Relaxed structures: Y2In2AlN5

In Y2In2AlN5, every Al atom was replaced by B or Ga. Each began in the structure of Y2In2AlN5, and the atoms and the lattice relaxed within its symmetry.

Y2In2AlN5 (R-3m), relaxed in MS-PBEl (VASP):
{"group": "R-3m", "cell": {"a": 3.326, "c": 39.765}, "sites": [["Al", "3a", 0, 0, 0], ["In", "6c", 0, 0, 0.2006], ["N", "3b", 0, 0, 0.5], ["N", "6c", 0, 0, 0.0986], ["N", "6c", 0, 0, 0.3053], ["Y", "6c", 0, 0, 0.3971]]}

Y2In2AlN5 (R-3m), relaxed in HISS (our DFT code):
{"group": "R-3m", "cell": {"a": 3.282, "c": 39.387}, "sites": [["Al", "3a", 0, 0, 0], ["In", "6c", 0, 0, 0.2004], ["N", "3b", 0, 0, 0.5], ["N", "6c", 0, 0, 0.0994], ["N", "6c", 0, 0, 0.3052], ["Y", "6c", 0, 0, 0.3974]]}

Y2In2BN5 (R-3m), unstable to distortion according to a learned potential, relaxed in PBEsol (our DFT code):
{"group": "R-3m", "cell": {"a": 3.287, "c": 37.759}, "sites": [["B", "3a", 0, 0, 0], ["In", "6c", 0, 0, 0.2023], ["N", "3b", 0, 0, 0.5], ["N", "6c", 0, 0, 0.0955], ["N", "6c", 0, 0, 0.3097], ["Y", "6c", 0, 0, 0.3921]]}

Y2In2BN5 (R-3m), unstable to distortion according to a learned potential, relaxed in r2SCAN (our DFT code):
{"group": "R-3m", "cell": {"a": 3.3, "c": 38.11}, "sites": [["B", "3a", 0, 0, 0], ["In", "6c", 0, 0, 0.202], ["N", "3b", 0, 0, 0.5], ["N", "6c", 0, 0, 0.0961], ["N", "6c", 0, 0, 0.3091], ["Y", "6c", 0, 0, 0.3927]]}

Y2In2BN5 (R-3m), unstable to distortion according to a learned potential, relaxed in r2SCAN+rVV10 (our DFT code):
{"group": "R-3m", "cell": {"a": 3.293, "c": 38.005}, "sites": [["B", "3a", 0, 0, 0], ["In", "6c", 0, 0, 0.202], ["N", "3b", 0, 0, 0.5], ["N", "6c", 0, 0, 0.0961], ["N", "6c", 0, 0, 0.3092], ["Y", "6c", 0, 0, 0.3927]]}

Y2In2BN5 (R-3m), unstable to distortion according to a learned potential, relaxed in HISS (our DFT code):
{"group": "R-3m", "cell": {"a": 3.257, "c": 37.933}, "sites": [["B", "3a", 0, 0, 0], ["In", "6c", 0, 0, 0.2018], ["N", "3b", 0, 0, 0.5], ["N", "6c", 0, 0, 0.0965], ["N", "6c", 0, 0, 0.3094], ["Y", "6c", 0, 0, 0.3929]]}

Y2In2GaN5 (R-3m), relaxed in AM05 (VASP):
{"group": "R-3m", "cell": {"a": 3.332, "c": 39.246}, "sites": [["Ga", "3a", 0, 0, 0], ["In", "6c", 0, 0, 0.2007], ["N", "3b", 0, 0, 0.5], ["N", "6c", 0, 0, 0.0986], ["N", "6c", 0, 0, 0.304], ["Y", "6c", 0, 0, 0.3973]]}

Y2In2GaN5 (R-3m), relaxed in r2SCAN+rVV10 (our DFT code):
{"group": "R-3m", "cell": {"a": 3.334, "c": 39.43}, "sites": [["Ga", "3a", 0, 0, 0], ["In", "6c", 0, 0, 0.2005], ["N", "3b", 0, 0, 0.5], ["N", "6c", 0, 0, 0.0991], ["N", "6c", 0, 0, 0.3042], ["Y", "6c", 0, 0, 0.3974]]}

Y2In2GaN5 (R-3m), relaxed in MS-PBEl (VASP):
{"group": "R-3m", "cell": {"a": 3.362, "c": 39.64}, "sites": [["Ga", "3a", 0, 0, 0], ["In", "6c", 0, 0, 0.2005], ["N", "3b", 0, 0, 0.5], ["N", "6c", 0, 0, 0.0988], ["N", "6c", 0, 0, 0.304], ["Y", "6c", 0, 0, 0.3974]]}

Y2In2GaN5 (R-3m), relaxed in HISS (our DFT code):
{"group": "R-3m", "cell": {"a": 3.308, "c": 39.302}, "sites": [["Ga", "3a", 0, 0, 0], ["In", "6c", 0, 0, 0.2003], ["N", "3b", 0, 0, 0.5], ["N", "6c", 0, 0, 0.0995], ["N", "6c", 0, 0, 0.3042], ["Y", "6c", 0, 0, 0.3976]]}
